Relaxed structures: KI

The amount of Te in strained KI was varied, by putting it in place of one I atom in cells of 32, 16 and 8 atoms. In each cell the atoms and the lattice normal to the strained plane relaxed.

KI (Immm), under -2.25% of biaxial strain in the (110) plane, relaxed in PBEsol (VASP):
{"group": "Immm", "cell": {"a": 4.849, "b": 5.055, "c": 6.857}, "sites": [["I", "2c", 0, 0, 0.5], ["K", "2a", 0, 0, 0]]}

Te substituting for I in KI (Immm), under -2.25% of biaxial strain in the (110) plane, 6.25% Te, spin-polarized, relaxed in PBEsol (VASP):
{"group": "Fmmm", "cell": {"a": 13.714, "b": 19.394, "c": 20.34}, "sites": [["I", "4b", 0, 0, 0.5], ["I", "8c", 0, 0.25, 0.25], ["I", "8h", 0, 0.2402, 0], ["I", "8i", 0, 0, 0.2566], ["I", "32p", 0.2497, 0.1255, 0.3748], ["K", "8d", 0.25, 0, 0.25], ["K", "8e", 0.25, 0.25, 0], ["K", "8f", 0.25, 0.25, 0.25], ["K", "8g", 0.2495, 0, 0.5], ["K", "16m", 0, 0.1212, 0.1307], ["K", "16m", 0, 0.1281, 0.3777], ["Te", "4a", 0, 0, 0]]}

Te substituting for I in KI (Immm), under -2.25% of biaxial strain in the (110) plane, 12.5% Te, spin-polarized, relaxed in PBEsol (VASP):
{"group": "Immm", "cell": {"a": 9.697, "b": 10.175, "c": 13.714}, "sites": [["I", "2a", 0, 0, 0], ["I", "2b", 0, 0.5, 0.5], ["I", "2d", 0, 0.5, 0], ["I", "8k", 0.25, 0.25, 0.25], ["K", "4i", 0, 0, 0.2487], ["K", "4j", 0, 0.5, 0.2501], ["K", "8n", 0.2495, 0.2531, 0.5], ["Te", "2c", 0, 0, 0.5]]}

Te substituting for I in KI (Immm), under -2.25% of biaxial strain in the (110) plane, 25% Te, spin-polarized, relaxed in PBEsol (VASP):
8
Lattice="-4.8486 0 5.091 -4.8486 0 -5.091 4.8486 -6.857 0" pbc="T T T"
K -2.424 -3.428 -2.546
I -2.424 0 -2.546
K 0 -6.832 0
Te -4.849 -3.428 0
I 0 -3.428 0
K 0 -0.025 0
K -2.424 -3.428 2.546
I -2.424 0 2.546
